Relaxed structures: In2GaAlO6

In In2GaAlO6, every In atom was replaced by Sc or Lu. Each began in the structure of In2GaAlO6, and the atoms and the lattice relaxed within its symmetry.

Sc2GaAlO6 (R3), held on the lattice of In2GaAlO6, relaxed in PBEsol:
{"group": "R3", "cell": {"a": 5.232, "c": 13.752}, "sites": [["Al", "3a", 0, 0, 0.8499], ["Ga", "3a", 0, 0, 0.6413], ["O", "9b", 0.0201, 0.3413, 0.9164], ["O", "9b", 0.0512, 0.6722, 0.42], ["Sc", "3a", 0, 0, 0.1423], ["Sc", "3a", 0, 0, 0.3573]]}
